Relaxed structures: BaH5O3Cl

In BaH5O3Cl, one Ba atom in 4 was replaced by Sr, Y or Lu. All runs used one cell of 40 atoms, in which the atoms and the lattice relaxed.

BaH5O3Cl (P4/nmm), relaxed in r2SCAN+D3(BJ):
{"group": "P4/nmm", "origin": 2, "cell": {"a": 4.491, "c": 11.355}, "sites": [["Ba", "2c", 0.25, 0.25, 0.8172], ["Cl", "2c", 0.25, 0.25, 0.0972], ["H", "2c", 0.25, 0.25, 0.5215], ["H", "8i", 0.0695, 0.75, 0.6227], ["O", "2c", 0.25, 0.25, 0.437], ["O", "4f", 0.25, 0.75, 0.3247]]}

BaH5O3Cl (P4/nmm), relaxed in rVV10:
{"group": "P4/nmm", "origin": 2, "cell": {"a": 4.534, "c": 11.469}, "sites": [["Ba", "2c", 0.25, 0.25, 0.8195], ["Cl", "2c", 0.25, 0.25, 0.0961], ["H", "2c", 0.25, 0.25, 0.5189], ["H", "8i", 0.0697, 0.75, 0.6259], ["O", "2c", 0.25, 0.25, 0.4342], ["O", "4f", 0.25, 0.75, 0.3211]]}

BaH5O3Cl (P4/nmm), relaxed in r2SCAN+rVV10:
{"group": "P4/nmm", "origin": 2, "cell": {"a": 4.484, "c": 11.306}, "sites": [["Ba", "2c", 0.25, 0.25, 0.8172], ["Cl", "2c", 0.25, 0.25, 0.0978], ["H", "2c", 0.25, 0.25, 0.5233], ["H", "8i", 0.0691, 0.75, 0.6218], ["O", "2c", 0.25, 0.25, 0.4384], ["O", "4f", 0.25, 0.75, 0.3252]]}

Sr substituting for Ba in BaH5O3Cl (P4/nmm), 1 in 4, relaxed in r2SCAN+D3(BJ):
{"group": "I4mm", "cell": {"a": 6.308, "c": 22.58}, "sites": [["Ba", "2a", 0, 0, 0.3401], ["Ba", "4b", 0, 0.5, 0.161], ["Cl", "2a", 0, 0, 0.2013], ["Cl", "2a", 0, 0, 0.7089], ["Cl", "4b", 0, 0.5, 0.3005], ["H", "2a", 0, 0, 0.4887], ["H", "2a", 0, 0, 0.9901], ["H", "4b", 0, 0.5, 0.0096], ["H", "8c", 0.1593, 0.1593, 0.5621], ["H", "8c", 0.1597, 0.1597, 0.0629], ["H", "16e", 0.1555, 0.3366, 0.9363], ["O", "2a", 0, 0, 0.0326], ["O", "2a", 0, 0, 0.5312], ["O", "4b", 0, 0.5, 0.4671], ["O", "8c", 0.242, 0.242, 0.9097], ["O", "8c", 0.249, 0.249, 0.5891], ["Sr", "2a", 0, 0, 0.8451]]}

Sr substituting for Ba in BaH5O3Cl (P4/nmm), 1 in 4, relaxed in rVV10:
{"group": "I4mm", "cell": {"a": 6.374, "c": 22.735}, "sites": [["Ba", "2a", 0, 0, 0.3393], ["Ba", "4b", 0, 0.5, 0.1619], ["Cl", "2a", 0, 0, 0.2016], ["Cl", "2a", 0, 0, 0.7095], ["Cl", "4b", 0, 0.5, 0.3], ["H", "2a", 0, 0, 0.4891], ["H", "2a", 0, 0, 0.9907], ["H", "4b", 0, 0.5, 0.009], ["H", "8c", 0.1594, 0.1594, 0.5631], ["H", "8c", 0.1599, 0.1599, 0.064], ["H", "16e", 0.1558, 0.3367, 0.9353], ["O", "2a", 0, 0, 0.0334], ["O", "2a", 0, 0, 0.5318], ["O", "4b", 0, 0.5, 0.4662], ["O", "8c", 0.2423, 0.2423, 0.9085], ["O", "8c", 0.2488, 0.2488, 0.5904], ["Sr", "2a", 0, 0, 0.8444]]}

Sr substituting for Ba in BaH5O3Cl (P4/nmm), 1 in 4, relaxed in r2SCAN+rVV10:
{"group": "I4mm", "cell": {"a": 6.295, "c": 22.475}, "sites": [["Ba", "2a", 0, 0, 0.3401], ["Ba", "4b", 0, 0.5, 0.1609], ["Cl", "2a", 0, 0, 0.201], ["Cl", "2a", 0, 0, 0.7085], ["Cl", "4b", 0, 0.5, 0.3008], ["H", "2a", 0, 0, 0.4876], ["H", "2a", 0, 0, 0.989], ["H", "4b", 0, 0.5, 0.0107], ["H", "8c", 0.159, 0.159, 0.5615], ["H", "8c", 0.1595, 0.1595, 0.0623], ["H", "16e", 0.1554, 0.3369, 0.9369], ["O", "2a", 0, 0, 0.0318], ["O", "2a", 0, 0, 0.5303], ["O", "4b", 0, 0.5, 0.468], ["O", "8c", 0.2421, 0.2421, 0.9101], ["O", "8c", 0.2489, 0.2489, 0.5887], ["Sr", "2a", 0, 0, 0.8451]]}

Y substituting for Ba in BaH5O3Cl (P4/nmm), 1 in 4, spin-polarized, relaxed in r2SCAN+D3(BJ):
40
Lattice="-4.4108 4.5158 -0.0411 -4.4108 -4.5158 0.0411 4.4108 -0.1051 11.2139" pbc="T T T"
Cl -4.141 2.448 1.134
Cl -4.692 -2.068 1.175
Ba -2.211 -0.075 1.985
Y -6.622 -0.345 2.242
O -2.211 -2.633 3.353
O -4.539 -0.095 3.609
O 0.117 -0.095 3.609
O -2.211 2.256 3.686
H -3.005 -2.497 3.961
H -1.417 -2.497 3.961
H -4.432 -0.906 4.203
H 0.009 -0.906 4.203
H -4.498 0.724 4.192
H 0.076 0.724 4.192
H -3.035 2.203 4.267
H -1.387 2.203 4.267
O -4.318 -2.333 4.848
O -4.515 2.183 4.807
H -2.211 -0.024 5.34
H -6.622 -0.028 5.404
H -4.168 -2.321 5.797
H -0.254 -2.321 5.797
O -2.211 -0.03 6.3
O 2.2 -0.017 6.364
H -2.211 -3.089 7.04
H -2.211 -1.458 6.99
H -3.608 -0.008 7.042
H -0.814 -0.008 7.042
H -2.211 1.432 6.986
H -2.211 3.043 7.001
H -5.212 -0.022 7.076
H 0.789 -0.022 7.076
O -2.211 -2.254 7.607
O -2.211 2.231 7.59
O -4.396 -0.008 7.665
O -0.026 -0.008 7.665
Ba 0.006 2.265 9.241
Ba -0.017 -2.251 9.282
Cl 2.2 -0.037 10.119
Cl -2.211 0.135 10.444

Y substituting for Ba in BaH5O3Cl (P4/nmm), 1 in 4, spin-polarized, relaxed in rVV10:
40
Lattice="-4.5126 4.5713 -0.0375 -4.5126 -4.5713 0.0375 4.5126 -0.093 11.7117" pbc="T T T"
Cl -4.185 2.48 1.139
Cl -4.852 -2.092 1.176
Ba -2.262 -0.075 2.016
Y -6.775 -0.336 2.272
O -2.262 -2.679 3.237
O -4.71 -0.091 3.513
O 0.186 -0.091 3.513
O -2.262 2.311 3.673
H -3.069 -2.524 3.862
H -1.455 -2.524 3.862
H -4.545 -0.919 4.108
H 0.021 -0.919 4.108
H -4.648 0.737 4.113
H 0.124 0.737 4.113
H -3.1 2.235 4.256
H -1.425 2.235 4.256
O -4.382 -2.349 4.733
O -4.654 2.222 4.696
H -4.194 -2.318 5.692
H -0.33 -2.318 5.692
H -2.262 -0.073 5.885
H 2.251 0 5.962
O -2.262 -0.042 6.862
O 2.251 -0.001 6.937
H -2.262 1.447 7.521
H -2.262 -3.109 7.637
H -2.262 -1.471 7.581
H -5.32 -0.011 7.626
H -3.694 -0.015 7.58
H -0.83 -0.015 7.58
H 0.796 -0.011 7.626
H -2.262 3.079 7.553
O -2.262 2.25 8.145
O -2.262 -2.269 8.221
O -4.489 -0.007 8.219
O -0.035 -0.007 8.219
Ba -0.01 2.289 9.728
Ba -0.002 -2.282 9.766
Cl 2.251 -0.052 10.667
Cl -2.262 0.262 11.181

Y substituting for Ba in BaH5O3Cl (P4/nmm), 1 in 4, spin-polarized, relaxed in r2SCAN+rVV10:
40
Lattice="-4.4011 4.5104 -0.0427 -4.4011 -4.5104 0.0427 4.4011 -0.1093 11.1685" pbc="T T T"
Cl -4.138 2.436 1.138
Cl -4.676 -2.074 1.18
Ba -2.206 -0.077 1.976
Y -6.607 -0.346 2.234
O -2.206 -2.63 3.339
O -4.533 -0.097 3.6
O 0.121 -0.097 3.6
O -2.206 2.254 3.675
H -3 -2.493 3.949
H -1.412 -2.493 3.949
H -4.422 -0.908 4.196
H 0.009 -0.908 4.196
H -4.49 0.724 4.185
H 0.077 0.724 4.185
H -3.03 2.2 4.258
H -1.382 2.2 4.258
O -4.308 -2.331 4.841
O -4.506 2.18 4.798
H -2.206 -0.027 5.296
H -6.607 -0.036 5.365
H -4.156 -2.319 5.791
H -0.257 -2.319 5.791
O -2.206 -0.031 6.256
O 2.195 -0.021 6.326
H -2.206 -1.456 6.95
H -2.206 1.427 6.947
H -2.206 -3.088 7.001
H -5.201 -0.025 7.042
H -3.598 -0.01 7.006
H -0.815 -0.01 7.006
H 0.789 -0.025 7.042
H -2.206 3.039 6.964
O -2.206 -2.252 7.569
O -4.385 -0.009 7.632
O -0.028 -0.009 7.632
O -2.206 2.226 7.554
Ba -0.018 -2.25 9.247
Ba 0.006 2.26 9.205
Cl 2.195 -0.037 10.071
Cl -2.206 0.122 10.403

Lu substituting for Ba in BaH5O3Cl (P4/nmm), 1 in 4, relaxed in r2SCAN+D3(BJ):
{"group": "I4mm", "cell": {"a": 6.357, "c": 24.363}, "sites": [["Ba", "2a", 0, 0, 0.3319], ["Ba", "4b", 0, 0.5, 0.17], ["Cl", "2a", 0, 0, 0.2076], ["Cl", "2a", 0, 0, 0.7341], ["Cl", "4b", 0, 0.5, 0.2987], ["H", "2a", 0, 0, 0.0192], ["H", "2a", 0, 0, 0.5145], ["H", "4b", 0, 0.5, 0.4776], ["H", "8c", 0.1579, 0.1579, 0.5821], ["H", "8c", 0.1615, 0.1615, 0.0848], ["H", "16e", 0.1453, 0.3292, 0.9135], ["Lu", "2a", 0, 0, 0.8445], ["O", "2a", 0, 0, 0.0588], ["O", "2a", 0, 0, 0.5543], ["O", "4b", 0, 0.5, 0.4378], ["O", "8c", 0.2191, 0.2191, 0.8895], ["O", "8c", 0.2455, 0.2455, 0.6082]]}

Lu substituting for Ba in BaH5O3Cl (P4/nmm), 1 in 4, relaxed in rVV10:
{"group": "I4mm", "cell": {"a": 6.421, "c": 23.854}, "sites": [["Ba", "2a", 0, 0, 0.3331], ["Ba", "4b", 0, 0.5, 0.1681], ["Cl", "2a", 0, 0, 0.2059], ["Cl", "2a", 0, 0, 0.7328], ["Cl", "4b", 0, 0.5, 0.2994], ["H", "2a", 0, 0, 0.0118], ["H", "2a", 0, 0, 0.5072], ["H", "4b", 0, 0.5, 0.485], ["H", "8c", 0.1583, 0.1583, 0.5775], ["H", "8c", 0.1617, 0.1617, 0.0801], ["H", "16e", 0.1468, 0.3301, 0.9183], ["Lu", "2a", 0, 0, 0.8468], ["O", "2a", 0, 0, 0.0528], ["O", "2a", 0, 0, 0.5483], ["O", "4b", 0, 0.5, 0.444], ["O", "8c", 0.2214, 0.2214, 0.8932], ["O", "8c", 0.2457, 0.2457, 0.6045]]}

Lu substituting for Ba in BaH5O3Cl (P4/nmm), 1 in 4, relaxed in r2SCAN+rVV10:
{"group": "I4mm", "cell": {"a": 6.34, "c": 24.8}, "sites": [["Ba", "2a", 0, 0, 0.3302], ["Ba", "4b", 0, 0.5, 0.1715], ["Cl", "2a", 0, 0, 0.2084], ["Cl", "2a", 0, 0, 0.734], ["Cl", "4b", 0, 0.5, 0.2979], ["H", "2a", 0, 0, 0.0237], ["H", "2a", 0, 0, 0.5186], ["H", "4b", 0, 0.5, 0.4734], ["H", "8c", 0.1576, 0.1576, 0.5852], ["H", "8c", 0.1612, 0.1612, 0.0881], ["H", "16e", 0.145, 0.3296, 0.9104], ["Lu", "2a", 0, 0, 0.8425], ["O", "2a", 0, 0, 0.0627], ["O", "2a", 0, 0, 0.5577], ["O", "4b", 0, 0.5, 0.4343], ["O", "8c", 0.2196, 0.2196, 0.8868], ["O", "8c", 0.2453, 0.2453, 0.611]]}
